Relaxed structures: WAs2

In WAs2, one W atom in 12 was replaced by V, Nb or Hf. All runs used one cell of 36 atoms, in which the atoms and the lattice relaxed.

WAs2 (C2/m), relaxed in r2SCAN+D3(BJ):
{"group": "C2/m", "cell": {"a": 9.033, "b": 3.324, "c": 7.677, "beta": 119.38}, "sites": [["As", "4i", 0.0968, 0.5, 0.8927], ["As", "4i", 0.1447, 0, 0.5315], ["W", "4i", 0.1531, 0, 0.2016]]}

WAs2 (C2/m), relaxed in HSE06:
{"group": "C2/m", "cell": {"a": 9.018, "b": 3.303, "c": 7.729, "beta": 119.6}, "sites": [["As", "4i", 0.0962, 0.5, 0.8915], ["As", "4i", 0.1435, 0, 0.5295], ["W", "4i", 0.1539, 0, 0.2029]]}

V substituting for W in WAs2 (C2/m), 1 in 12, relaxed in r2SCAN:
36
Lattice="0.7563 5.0176 6.6935 0.7563 -5.0176 6.6935 9.0778 0 0.0127" pbc="T T T"
As 3.243 0 0.734
V 0.636 0 1.347
As 1.437 -1.64 3.108
As 5.991 0 3.142
As 1.437 1.64 3.108
As 8.398 0 3.532
As 3.832 -1.677 3.565
As 3.832 1.677 3.565
W 4.665 0 5.349
W 4.669 -3.344 5.355
W 9.2 -1.674 5.356
W 9.2 1.674 5.356
W 4.669 3.344 5.355
As 2.033 -3.347 6.007
As 6.578 -1.674 5.986
As 2.034 0 5.972
As 6.578 1.674 5.986
As 2.033 3.347 6.007
As 8.573 -3.356 7.418
As 4.015 -1.67 7.416
As 8.55 0 7.414
As 4.015 1.67 7.416
As 8.573 3.356 7.418
W 5.922 -3.343 8.045
W 1.39 -1.658 8.038
W 1.39 1.658 8.038
W 5.922 3.343 8.045
W 5.923 0 8.05
As 6.749 -1.676 9.836
As 2.213 0 9.839
As 6.749 1.676 9.836
As 9.147 -1.671 10.268
As 4.603 0 10.265
As 9.147 1.671 10.268
W 9.95 0 12.071
As 7.329 0 12.684

V substituting for W in WAs2 (C2/m), 1 in 12, relaxed in PBEsol:
36
Lattice="0.771 4.9464 6.6732 0.771 -4.9464 6.6732 9.0565 0 0.0351" pbc="T T T"
As 3.219 0 0.754
V 0.632 0 1.339
As 1.44 -1.613 3.095
As 5.983 0 3.147
As 1.44 1.613 3.095
As 8.389 0 3.54
As 3.832 -1.653 3.565
As 3.832 1.653 3.565
W 4.67 -3.299 5.355
W 9.195 -1.65 5.366
W 4.668 0 5.35
W 9.195 1.65 5.366
W 4.67 3.299 5.355
As 2.06 0 5.943
As 2.057 -3.304 5.979
As 6.592 -1.652 5.97
As 6.592 1.652 5.97
As 2.057 3.304 5.979
As 8.558 -3.314 7.434
As 4.01 -1.647 7.415
As 8.533 0 7.423
As 4.01 1.647 7.415
As 8.558 3.314 7.434
W 5.929 -3.298 8.028
W 1.404 -1.636 8.008
W 5.929 0 8.031
W 1.404 1.636 8.008
W 5.929 3.298 8.028
As 6.757 -1.653 9.819
As 2.231 0 9.809
As 6.757 1.653 9.819
As 4.619 0 10.242
As 9.152 -1.647 10.257
As 9.152 1.647 10.257
W 9.962 0 12.059
As 7.359 0 12.648

V substituting for W in WAs2 (C2/m), 1 in 12, relaxed in HSE06:
36
Lattice="0.7335 4.9552 6.6835 0.7335 -4.9552 6.6835 9.0239 0 -0.012" pbc="T T T"
As 3.217 0 0.744
V 0.633 0 1.352
As 1.425 -1.615 3.109
As 5.953 0 3.137
As 1.425 1.615 3.109
As 3.794 -1.656 3.537
As 8.333 0 3.488
As 3.794 1.656 3.537
W 4.622 -3.303 5.329
W 9.126 -1.652 5.314
W 4.619 0 5.323
W 9.126 1.652 5.314
W 4.622 3.303 5.329
As 6.527 -1.655 5.949
As 2.01 0 5.948
As 6.527 1.655 5.949
As 2.008 -3.305 5.992
As 2.008 3.305 5.992
As 8.5 -3.32 7.397
As 3.968 -1.65 7.409
As 8.475 0 7.39
As 3.968 1.65 7.409
As 8.5 3.32 7.397
W 5.869 -3.301 8.028
W 1.365 -1.638 8.031
W 5.871 0 8.033
W 1.365 1.638 8.031
W 5.869 3.301 8.028
As 6.688 -1.655 9.82
As 2.177 0 9.834
As 6.688 1.655 9.82
As 9.059 -1.65 10.215
As 4.541 0 10.228
As 9.059 1.65 10.215
W 9.851 0 12.022
As 7.254 0 12.633

Nb substituting for W in WAs2 (C2/m), 1 in 12, relaxed in r2SCAN:
36
Lattice="0.7581 5.0375 6.7197 0.7581 -5.0375 6.7197 9.0995 0 0.0127" pbc="T T T"
As 3.303 0 0.738
Nb 0.653 0 1.327
As 6.005 0 3.147
As 1.457 -1.697 3.164
As 1.457 1.697 3.164
As 3.856 -1.687 3.578
As 8.403 0 3.602
As 3.856 1.687 3.578
W 4.69 -3.349 5.373
W 9.221 -1.692 5.39
W 4.67 0 5.366
W 9.221 1.692 5.39
W 4.69 3.349 5.373
As 2.047 -3.342 6.008
As 6.583 -1.672 6.01
As 2.029 0 6.005
As 6.583 1.672 6.01
As 2.047 3.342 6.008
As 8.561 -3.337 7.426
As 4.023 -1.675 7.44
As 4.023 1.675 7.44
As 8.561 3.337 7.426
As 8.574 0 7.457
W 5.939 -3.343 8.073
W 1.388 -1.67 8.076
W 5.932 0 8.081
W 1.388 1.67 8.076
W 5.939 3.343 8.073
As 6.761 -1.681 9.872
As 2.214 0 9.873
As 6.761 1.681 9.872
As 9.162 -1.679 10.306
As 4.616 0 10.311
As 9.162 1.679 10.306
W 9.958 0 12.09
As 7.35 0 12.71

Nb substituting for W in WAs2 (C2/m), 1 in 12, relaxed in PBEsol:
36
Lattice="0.7732 4.962 6.7025 0.7732 -4.962 6.7025 9.08 0 0.0354" pbc="T T T"
As 3.278 0 0.753
Nb 0.648 0 1.326
As 1.459 -1.668 3.156
As 5.998 0 3.155
As 1.459 1.668 3.156
As 3.857 -1.661 3.579
As 8.395 0 3.615
As 3.857 1.661 3.579
W 4.692 -3.304 5.375
W 9.217 -1.666 5.403
W 4.672 0 5.369
W 9.217 1.666 5.403
W 4.692 3.304 5.375
As 2.072 -3.298 5.979
As 6.598 -1.649 5.996
As 2.055 0 5.979
As 6.598 1.649 5.996
As 2.072 3.298 5.979
As 8.548 -3.294 7.444
As 4.02 -1.652 7.442
As 4.02 1.652 7.442
As 8.548 3.294 7.444
As 8.559 0 7.469
W 1.403 -1.647 8.05
W 1.403 1.647 8.05
W 5.946 -3.297 8.062
W 5.94 0 8.065
W 5.946 3.297 8.062
As 2.234 0 9.846
As 6.772 -1.655 9.859
As 6.772 1.655 9.859
As 9.17 -1.654 10.301
As 4.633 0 10.289
As 9.17 1.654 10.301
W 9.978 0 12.083
As 7.383 0 12.687

Nb substituting for W in WAs2 (C2/m), 1 in 12, relaxed in HSE06:
36
Lattice="0.7335 4.9764 6.71 0.7335 -4.9764 6.71 9.0464 0 -0.0146" pbc="T T T"
As 3.278 0 0.748
Nb 0.653 0 1.32
As 5.968 0 3.137
As 1.444 -1.673 3.164
As 1.444 1.673 3.164
As 3.817 -1.665 3.549
As 3.817 1.665 3.549
As 8.341 0 3.551
W 4.643 -3.305 5.346
W 9.148 -1.669 5.345
W 4.621 0 5.337
W 9.148 1.669 5.345
W 4.643 3.305 5.346
As 2.024 -3.294 5.993
As 6.53 -1.65 5.972
As 2.003 0 5.98
As 6.53 1.65 5.972
As 2.024 3.294 5.993
As 8.484 -3.288 7.397
As 3.973 -1.654 7.431
As 8.497 0 7.437
As 3.973 1.654 7.431
As 8.484 3.288 7.397
W 5.882 -3.302 8.056
W 1.359 -1.646 8.074
W 5.88 0 8.064
W 1.359 1.646 8.074
W 5.882 3.302 8.056
As 6.698 -1.661 9.857
As 2.175 0 9.874
As 6.698 1.661 9.857
As 9.072 -1.658 10.255
As 4.552 0 10.276
As 9.072 1.658 10.255
W 9.853 0 12.048
As 7.269 0 12.652

Hf substituting for W in WAs2 (C2/m), 1 in 12, relaxed in r2SCAN:
36
Lattice="0.7611 5.0556 6.7197 0.7611 -5.0556 6.7197 9.1321 0 0.0132" pbc="T T T"
As 3.355 0 0.738
Hf 0.687 0 1.314
As 6.02 0 3.144
As 1.475 -1.72 3.178
As 1.475 1.72 3.178
As 3.872 -1.704 3.575
As 8.409 0 3.612
As 3.872 1.704 3.575
W 4.713 -3.352 5.379
W 9.244 -1.704 5.391
W 4.675 0 5.359
W 9.244 1.704 5.391
W 4.713 3.352 5.379
As 2.06 -3.313 5.997
As 6.595 -1.669 6.007
As 2.024 0 5.998
As 6.595 1.669 6.007
As 2.06 3.313 5.997
As 8.58 -3.314 7.401
As 4.039 -1.67 7.444
As 4.039 1.67 7.444
As 8.58 3.314 7.401
As 8.607 0 7.462
W 5.966 -3.331 8.062
W 1.4 -1.66 8.08
W 5.946 0 8.086
W 1.4 1.66 8.08
W 5.966 3.331 8.062
As 6.787 -1.684 9.877
As 2.223 0 9.887
As 6.787 1.684 9.877
As 9.198 -1.683 10.311
As 4.636 0 10.324
As 9.198 1.683 10.311
W 9.96 0 12.103
As 7.376 0 12.717

Hf substituting for W in WAs2 (C2/m), 1 in 12, relaxed in PBEsol:
36
Lattice="0.778 4.9725 6.7087 0.778 -4.9725 6.7087 9.112 0 0.0384" pbc="T T T"
As 3.329 0 0.757
Hf 0.678 0 1.312
As 1.476 -1.689 3.175
As 6.016 0 3.161
As 1.476 1.689 3.175
As 3.873 -1.677 3.58
As 8.41 0 3.634
As 3.873 1.677 3.58
W 4.715 -3.308 5.385
W 9.243 -1.678 5.415
W 4.676 0 5.368
W 9.243 1.678 5.415
W 4.715 3.308 5.385
As 2.086 -3.27 5.97
As 6.61 -1.645 6.001
As 2.053 0 5.976
As 6.61 1.645 6.001
As 2.086 3.27 5.97
As 8.566 -3.27 7.431
As 8.566 3.27 7.431
As 4.038 -1.649 7.453
As 8.589 0 7.481
As 4.038 1.649 7.453
W 5.976 -3.286 8.064
W 1.415 -1.635 8.06
W 5.957 0 8.077
W 1.415 1.635 8.06
W 5.976 3.286 8.064
As 6.801 -1.656 9.873
As 2.245 0 9.867
As 6.801 1.656 9.873
As 9.208 -1.655 10.316
As 4.653 0 10.308
As 9.208 1.655 10.316
W 9.99 0 12.107
As 7.414 0 12.706

Hf substituting for W in WAs2 (C2/m), 1 in 12, relaxed in r2SCAN+D3(BJ):
36
Lattice="0.7581 5.0162 6.6946 0.7581 -5.0162 6.6946 9.0888 0 0.014" pbc="T T T"
As 3.333 0 0.739
Hf 0.684 0 1.308
As 5.995 0 3.138
As 1.471 -1.704 3.166
As 1.471 1.704 3.166
As 3.851 -1.69 3.56
As 8.367 0 3.593
As 3.851 1.69 3.56
W 4.651 0 5.339
W 4.689 -3.328 5.357
W 9.198 -1.69 5.369
W 9.198 1.69 5.369
W 4.689 3.328 5.357
As 2.055 -3.287 5.971
As 6.568 -1.655 5.981
As 2.02 0 5.972
As 6.568 1.655 5.981
As 2.055 3.287 5.971
As 8.536 -3.288 7.379
As 4.018 -1.657 7.42
As 8.562 0 7.436
As 4.018 1.657 7.42
As 8.536 3.288 7.379
W 5.94 -3.308 8.036
W 5.94 3.308 8.036
W 1.398 -1.647 8.051
W 5.922 0 8.059
W 1.398 1.647 8.051
As 6.759 -1.671 9.844
As 6.759 1.671 9.844
As 2.215 0 9.853
As 9.153 -1.671 10.27
As 4.611 0 10.282
As 9.153 1.671 10.27
W 9.913 0 12.059
As 7.347 0 12.668

Hf substituting for W in WAs2 (C2/m), 1 in 12, relaxed in HSE06:
36
Lattice="0.7368 4.9996 6.7088 0.7368 -4.9996 6.7088 9.0844 0 -0.0144" pbc="T T T"
As 3.338 0 0.746
Hf 0.689 0 1.301
As 5.987 0 3.131
As 1.465 -1.698 3.179
As 1.465 1.698 3.179
As 3.837 -1.684 3.547
As 3.837 1.684 3.547
As 8.35 0 3.559
W 4.673 -3.311 5.35
W 9.176 -1.68 5.343
W 4.633 0 5.329
W 9.176 1.68 5.343
W 4.673 3.311 5.35
As 2.039 -3.26 5.98
As 6.545 -1.644 5.965
As 2 0 5.979
As 6.545 1.644 5.965
As 2.039 3.26 5.98
As 8.505 -3.26 7.363
As 3.994 -1.648 7.436
As 8.534 0 7.438
As 3.994 1.648 7.436
As 8.505 3.26 7.363
W 5.913 -3.295 8.043
W 5.913 3.295 8.043
W 1.372 -1.64 8.076
W 5.894 0 8.074
W 1.372 1.64 8.076
As 6.728 -1.666 9.859
As 2.182 0 9.888
As 6.728 1.666 9.859
As 9.111 -1.666 10.26
As 4.574 0 10.289
As 9.111 1.666 10.26
W 9.854 0 12.067
As 7.295 0 12.652
